Relaxed structures: LiCrP2O7

One point defect at a time was put into LiCrP2O7: Li vacancy; O vacancy (site 1 of 7). The perfect cell has 44 atoms. Its lattice was held, and the atoms relaxed.

LiCrP2O7 (P21), spin-polarized, relaxed in r2SCAN:
{"group": "P2_1", "cell": {"a": 4.79, "b": 8.002, "c": 6.937, "beta": 108.87}, "sites": [["Cr", "2a", 0.2162, 0.8725, 0.2288], ["Li", "2a", 0.1776, 0.5081, 0.175], ["O", "2a", 0.0623, 0.0508, 0.3569], ["O", "2a", 0.1313, 0.6796, 0.3821], ["O", "2a", 0.1846, 0.3369, 0.9774], ["O", "2a", 0.2497, 0.0241, 0.0113], ["O", "2a", 0.3954, 0.4355, 0.5865], ["O", "2a", 0.3957, 0.691, 0.1073], ["O", "2a", 0.4021, 0.7242, 0.7467], ["P", "2a", 0.2086, 0.5894, 0.5854], ["P", "2a", 0.4019, 0.1927, 0.0216]]}

LiCrP2O7 (P21), spin-polarized, relaxed in PBEsol:
{"group": "P2_1", "cell": {"a": 4.796, "b": 7.994, "c": 6.933, "beta": 108.55}, "sites": [["Cr", "2a", 0.2151, 0.872, 0.2286], ["Li", "2a", 0.1734, 0.5092, 0.1726], ["O", "2a", 0.0591, 0.0494, 0.3546], ["O", "2a", 0.1314, 0.6795, 0.3817], ["O", "2a", 0.1811, 0.337, 0.9769], ["O", "2a", 0.2513, 0.0224, 0.0122], ["O", "2a", 0.3956, 0.6914, 0.1087], ["O", "2a", 0.4019, 0.4353, 0.5872], ["O", "2a", 0.4042, 0.7267, 0.7462], ["P", "2a", 0.2125, 0.5892, 0.5867], ["P", "2a", 0.4012, 0.1929, 0.0216]]}

A neutral Li vacancy in LiCrP2O7 (P21), 44-atom cell, spin-polarized, relaxed in r2SCAN:
43
Lattice="2.5427 0 6.5657 0 8.0017 0 -9.5806 0 -0.0052" pbc="T T T"
O -8.411 0.171 0.073
O -3.59 0.186 0.081
P -7.727 1.541 0.108
P -2.902 1.545 0.139
O -0.898 6.644 0.146
O -5.662 6.672 0.13
O -7.88 5.573 0.741
O -3.113 5.539 0.767
Li -4.328 4.062 1.157
Cr 0.535 6.93 1.498
Cr -4.266 6.987 1.507
O -7.319 1.807 1.627
O -2.486 1.803 1.657
O -5.33 0.41 2.298
O -0.528 0.353 2.305
O -5.029 5.45 2.527
O -0.24 5.527 2.56
P -6.754 0.742 2.686
P -1.93 0.72 2.712
O -7.641 7.503 2.707
O -2.863 7.515 2.738
P -0.299 4.745 3.846
O -4.213 3.492 3.86
O 0.62 3.522 3.896
P -5.102 4.73 3.864
O -1.988 1.444 4.049
O -6.829 1.466 4.019
O -1.715 4.349 4.197
O -6.528 4.415 4.256
O -4.532 5.8 4.916
O 0.199 5.816 4.944
Cr -7.559 3.008 5.074
Cr -2.771 2.975 5.06
Li 2.089 0.045 5.409
Li -2.686 0.058 5.414
O -3.899 1.52 5.849
O 0.894 1.537 5.841
O -6.123 2.66 6.305
O -1.322 2.682 6.411
P -4.112 5.541 6.444
P 0.668 5.509 6.445
O 1.287 4.133 6.458
O -3.41 4.184 6.483

A neutral Li vacancy in LiCrP2O7 (P21), 44-atom cell, spin-polarized, relaxed in PBEsol:
43
Lattice="2.566 0 6.5817 0 7.9941 0 -9.5918 0 -0.0349" pbc="T T T"
O -8.407 0.158 0.049
O -3.592 0.174 0.08
P -7.735 1.544 0.079
P -2.909 1.547 0.13
O -0.872 6.633 0.142
O -5.651 6.66 0.121
O -7.893 5.567 0.737
O -3.112 5.543 0.766
Li -4.338 4.073 1.124
Cr 0.534 6.922 1.5
Cr -4.267 6.975 1.496
O -7.329 1.823 1.607
O -2.499 1.825 1.655
O -0.537 0.345 2.282
O -5.346 0.383 2.269
O -5.011 5.443 2.514
O -0.251 5.531 2.561
P -6.774 0.736 2.658
P -1.942 0.722 2.7
O -7.68 7.492 2.679
O -2.891 7.512 2.727
O -4.175 3.485 3.864
O 0.651 3.518 3.898
P -5.08 4.722 3.863
P -0.276 4.739 3.852
O -1.979 1.444 4.05
O -6.832 1.456 4.004
O -1.7 4.344 4.225
O -6.514 4.397 4.24
O -4.519 5.812 4.913
O 0.23 5.831 4.947
Cr -7.551 2.999 5.053
Cr -2.75 2.973 5.059
Li -7.463 0.058 5.411
Li -2.659 0.066 5.431
O -3.872 1.524 5.836
O 0.913 1.534 5.843
O -6.115 2.661 6.284
O -1.321 2.681 6.411
P -4.097 5.535 6.445
P 0.696 5.504 6.449
O 1.3 4.112 6.463
O -3.402 4.164 6.479

A neutral O vacancy (site 1 of 7) in LiCrP2O7 (P21), 44-atom cell, spin-polarized, relaxed in r2SCAN:
43
Lattice="2.5427 0 6.5657 0 8.0017 0 -9.5806 0 -0.0052" pbc="T T T"
O -3.603 0.172 0.083
O -8.496 0.269 0.146
P -2.878 1.514 0.147
P -7.71 1.578 0.142
O -5.704 6.672 0.13
O -0.971 6.724 0.152
O -3.147 5.514 0.698
O -7.926 5.593 0.731
Li -4.353 4.049 1.135
Li -9.116 4.123 1.134
Cr -4.263 6.961 1.504
Cr 0.411 7.045 1.547
O -2.348 1.728 1.626
O -7.256 1.853 1.653
O -5.388 0.31 2.346
O -5.005 5.412 2.505
O -0.283 5.469 2.517
P -1.754 0.575 2.688
P -6.766 0.758 2.732
O -2.824 7.457 2.717
O -7.818 7.652 2.8
O 0.598 3.514 3.81
P -5.09 4.699 3.844
P -0.324 4.721 3.842
O -4.199 3.466 3.857
O -1.889 1.37 4.022
O -6.753 1.498 4.056
O -6.525 4.406 4.208
O -1.733 4.379 4.249
O -4.551 5.783 4.907
O 0.239 5.805 4.897
Cr -2.744 2.927 5.053
Cr -7.554 3 5.051
Li -2.675 0.03 5.38
Li 2.071 0.073 5.384
O -3.924 1.488 5.84
O 0.875 1.526 5.789
O -6.085 2.749 6.408
P -4.131 5.536 6.431
P 0.651 5.55 6.419
O -1.307 2.661 6.454
O -3.45 4.168 6.488
O 1.379 4.216 6.481

A neutral O vacancy (site 1 of 7) in LiCrP2O7 (P21), 44-atom cell, spin-polarized, relaxed in PBEsol:
43
Lattice="2.566 0 6.5817 0 7.9941 0 -9.5918 0 -0.0349" pbc="T T T"
O -3.6 0.155 0.076
O -8.506 0.26 0.129
P -2.883 1.512 0.136
P -7.722 1.58 0.117
O -5.69 6.66 0.113
O -0.96 6.723 0.155
O -3.151 5.508 0.702
O -7.935 5.593 0.719
Li -9.137 4.13 1.092
Li -4.371 4.051 1.105
Cr -4.267 6.948 1.491
O -2.346 1.74 1.619
O -7.266 1.875 1.631
Cr 0.408 7.04 1.554
O -5.406 0.291 2.312
O -4.999 5.404 2.49
O -0.279 5.467 2.52
P -1.759 0.565 2.675
P -6.784 0.759 2.705
O -2.851 7.45 2.703
O -7.862 7.658 2.781
O 0.641 3.512 3.819
P -5.066 4.69 3.841
O -4.16 3.459 3.853
P -0.298 4.716 3.856
O -1.879 1.363 4.022
O -6.746 1.499 4.041
O -6.508 4.39 4.207
O -1.711 4.362 4.268
O -4.53 5.795 4.897
O 0.264 5.821 4.903
Cr -7.543 2.994 5.033
Cr -2.727 2.917 5.051
Li -2.646 0.038 5.397
Li 2.105 0.083 5.412
O -3.909 1.485 5.823
O 0.896 1.527 5.782
O -6.088 2.75 6.391
P -4.113 5.529 6.428
P 0.674 5.548 6.431
O -1.306 2.654 6.457
O -3.443 4.145 6.481
O 1.397 4.2 6.486
